Crystal record: Mo2W3Al (Cm)

Mo2W3Al was built from Mo5Al (C2/m) by replacing 60% of the Mo by W in an ordered pattern.

Our DFT code relaxed the cell in r2SCAN, with our DFT code's soft PAW datasets, plane waves to 500 eV, Gaussian smearing of 0.1 eV. A copy was also relaxed with the hybrid HSE06 (our DFT code), PBEsol (our DFT code) and the machine-learned potential SevenNet-0.

Computing times, on virtual CPUs of a shared AMD EPYC server
Method | k-points | One run
r2SCAN (our DFT code) | 13×13×7 | 2.9 min on 1 CPU
PBEsol (our DFT code) | 13×13×7 | 1.7 min on 1 CPU
revTPSS (VASP) | 13×13×7 | not given
OFR2 (VASP) | 13×13×7 | not given
HISS (our DFT code) | 11×11×6 | 64 s on 8 CPUs
HSE06 (our DFT code) | 11×11×6 | 68 s on 8 CPUs
SevenNet-0 | n/a | under 1 s on 1 CPU
One run is the wall time to compute the 6-atom cell from scratch, at fixed geometry with those k-points, plus any analysis of its bands, orbitals and charges, which differs between methods.

HSE06 tends to make a metal's bands too wide and its moments too large, so a GGA is often nearer to measurement. The density of states is a broadened average over interpolated bands, and can be 20% or more from the value at the Fermi level itself.

The crystal is monoclinic (Cm). Its primitive cell in extended XYZ format, in Å:
6
Lattice="4.9496 -1.5759 -0.0026 4.9496 1.5759 -0.0026 -2.0395 0 6.0052" pbc="T T T"
Al -1.014 0 3.004
W 0.001 0 0.001
W 1.863 0 4.005
W 2.953 0 0.964
Mo 5.996 0 2.003
Mo 4.9 0 5.027

Property | r2SCAN | HSE06 | PBEsol | SevenNet-0
Formation energy (eV/atom) | −0.034 | −0.026 | −0.030 | −0.088
Volume per atom (Å³) | 15.61 | 15.48 | 15.38 | 15.90
Bulk modulus (GPa) | 256 | 265 | 260 | 249
Density of states within 0.4 eV of E_F (states/eV per atom) | 0.51 | 0.39 | 0.56 | n/a
Shear modulus (GPa) | 125 | 136 | 122 | 29
Debye temperature from elasticity (K) | 402 | 418 | 397 | 198

It has no band gap in r2SCAN, and the states at the Fermi level are mainly W d and Mo d. It has none in HISS or HSE06 either.

At 0 K, PBEsol finds no imaginary vibration at the zone centre. Its r2SCAN energy of mixing from Mo5Al and W5Al in the C2/m structure is −14 meV/atom.